Monoclinic Cd3PbS2Te2 from first principles

This crystal was built from Cd3HgS2Te2 (Pm; itself made from CdS by substitution) by replacing Hg by Pb.

Structure relaxed by HSE06 in the program VASP. Also run on that structure: rSCAN (VASP). Relaxed separately: r2SCAN (VASP) and the machine-learned potential MACE-MPA-0.

Computing times, on virtual CPUs of a shared Intel Xeon server
Method | k-points | One run
HSE06 (VASP) | 2×4×2 | 6.8 min on 12 CPUs
r2SCAN (VASP) | 5×8×5 | 4.2 min on 6 CPUs
rSCAN (VASP) | 5×8×5 | 9.6 min on 2 CPUs
MACE-MPA-0 | n/a | under 1 s on 1 CPU
One run is the wall time to compute the 8-atom cell from scratch, at fixed geometry with those k-points, plus any analysis of its bands, orbitals and charges, which differs between methods. Semilocal runs correct the energies, forces and stresses of HSE06 (VASP) for a coarse k-mesh, and a single run's time leaves them out.

A machine-learned potential finds that this structure, once disturbed, distorts and gains at least 13 meV per atom. Spin-orbit coupling is left out of the properties listed below, though the crystal holds Pb and Te. The formation energy's elemental references include the S8 molecule. The HSE06 k-mesh is coarse, which can put its gap about 0.05 eV off.

The crystal is monoclinic (Pm). Its primitive cell in extended XYZ format, in Å:
8
Lattice="8.3845 0 -0.0192 0 4.3946 0 -2.779 0 6.8598" pbc="T T T"
S 1.804 2.197 4.223
S 2.738 0 0.598
Cd 0.118 0 0.099
Cd 1.358 2.197 6.759
Cd 2.595 0 3.19
Te 5.236 0 4.172
Te 6.926 2.197 0.96
Pb -1.155 2.197 3.941

Property | HSE06 | r2SCAN | MACE-MPA-0 | rSCAN
Band gap (eV) | 0.62 | 0.34 | n/a | 0.22
Formation energy (eV/atom) | −0.476 | −0.508 | −0.414 | n/a
Volume per atom (Å³) | 31.57 | 31.14 | 32.87 | n/a

In HSE06 the gap is indirect. Local-orbital LDA in the program SIESTA disagrees on the volume per atom, giving 27.84 Å³.

At 0 K, MACE-MPA-0 finds a vibration that is very soft or unstable.